Crystal record: Sc4Pt2CuZn (R-3m)

The starting structure is a calculated one from the Alexandria database (agm004789848).

Our DFT code relaxed the cell in r2SCAN, with our DFT code's soft PAW datasets, plane waves to 500 eV, Gaussian smearing of 0.1 eV. That geometry also served for the hybrid HSE06 (our DFT code). A copy was also relaxed with PBEsol (our DFT code) and the machine-learned potential MACE-MPA-0.

Computing times, on virtual CPUs of a shared AMD EPYC server
Method | k-points | One run
r2SCAN (our DFT code) | 10×10×10 | 97 s on 1 CPU
r2SCAN (VASP) | 10×10×10 | not given
PBEsol (our DFT code) | 10×10×10 | 65 s on 1 CPU
r2SCAN+SOC (our DFT code) | 10×10×10 | 73 s on 4 CPUs
HSE06 (our DFT code) | 10×10×10 | 51 s on 16 CPUs
HISS (our DFT code) | 10×10×10 | 62 s on 16 CPUs
MACE-MPA-0 | n/a | under 1 s on 1 CPU
One run is the wall time to compute the 8-atom cell from scratch, at fixed geometry with those k-points, plus any analysis of its bands, orbitals and charges, which differs between methods.

HSE06 tends to make a metal's bands too wide and its moments too large, so a GGA is often nearer to measurement. The density of states is a broadened average over interpolated bands, and can be 20% or more from the value at the Fermi level itself.

The crystal is trigonal (R-3m). Its primitive cell in fractional coordinates:
a, b, c = 4.637, 4.637, 8.03 Å; α, β, γ = 90°, 106.78°, 120°
Sc 0.246 0.123 0.3691
Sc 0.754 0.877 0.6309
Sc 0.7464 0.3732 0.1195
Sc 0.2536 0.6268 0.8805
Cu 0 0 0
Zn 0 0.5 0.5
Pt 0.4972 0.2486 0.7459
Pt 0.5028 0.7514 0.2541

Property | r2SCAN | HSE06 | PBEsol | MACE-MPA-0
Formation energy (eV/atom) | −0.884 | n/a | −0.807 | −0.818
Volume per atom (Å³) | 17.62 | n/a | 17.22 | 17.89
Bulk modulus (GPa) | n/a | n/a | 122 | 99
Density of states at E_F (states/eV per atom) | 0.55 | 0.45 | 0.62 | n/a
Shear modulus (GPa) | n/a | n/a | 44 | 42
Debye temperature from elasticity (K) | n/a | n/a | 296 | 290
Highest phonon at Γ (cm⁻¹) | n/a | n/a | 247 | 193

It has no band gap in r2SCAN. It has none in HSE06 or HISS either.

At 0 K, PBEsol finds no imaginary vibration at the zone centre, though MACE-MPA-0 finds a vibration that is very soft or unstable.